Relaxed structures: BaSrRu2O6

A uniaxial stress strained BaSrRu2O6 along [100]. Positive strain is tensile. Indices refer to the conventional cell of the ordered crystal (Amm2). The atoms and the rest of the lattice relaxed, so that the only stress is the imposed one.

BaSrRu2O6 (Amm2), +0.8% uniaxial strain along [100], relaxed in PBEsol (VASP):
{"group": "Amm2", "cell": {"a": 7.52, "b": 3.244, "c": 10.278}, "sites": [["Ba", "2a", 0, 0, 0.7519], ["O", "2a", 0, 0, 0.043], ["O", "2b", 0.5, 0, 0.9445], ["O", "4c", 0.2168, 0, 0.385], ["O", "4c", 0.3011, 0, 0.6175], ["Ru", "4c", 0.2542, 0, 0.0018], ["Sr", "2b", 0.5, 0, 0.252]]}

BaSrRu2O6 (Amm2), +1.6% uniaxial strain along [100], relaxed in PBEsol (VASP):
{"group": "Amm2", "cell": {"a": 7.58, "b": 3.242, "c": 10.232}, "sites": [["Ba", "2a", 0, 0, 0.7517], ["O", "2a", 0, 0, 0.0424], ["O", "2b", 0.5, 0, 0.9456], ["O", "4c", 0.2176, 0, 0.3846], ["O", "4c", 0.3005, 0, 0.6178], ["Ru", "4c", 0.2543, 0, 0.0017], ["Sr", "2b", 0.5, 0, 0.2521]]}

BaSrRu2O6 (Amm2), +2.4% uniaxial strain along [100], relaxed in PBEsol (VASP):
{"group": "Amm2", "cell": {"a": 7.64, "b": 3.24, "c": 10.187}, "sites": [["Ba", "2a", 0, 0, 0.7516], ["O", "2a", 0, 0, 0.0418], ["O", "2b", 0.5, 0, 0.9465], ["O", "4c", 0.2183, 0, 0.3842], ["O", "4c", 0.2999, 0, 0.6181], ["Ru", "4c", 0.2545, 0, 0.0016], ["Sr", "2b", 0.5, 0, 0.2523]]}

BaSrRu2O6 (Amm2), +2.4% uniaxial strain along [100], other dimensions held, relaxed in PBEsol (VASP):
{"group": "Amm2", "cell": {"a": 7.64, "b": 3.247, "c": 10.325}, "sites": [["Ba", "2a", 0, 0, 0.7516], ["O", "2a", 0, 0, 0.0424], ["O", "2b", 0.5, 0, 0.9458], ["O", "4c", 0.218, 0, 0.3851], ["O", "4c", 0.2997, 0, 0.617], ["Ru", "4c", 0.2543, 0, 0.0016], ["Sr", "2b", 0.5, 0, 0.2527]]}
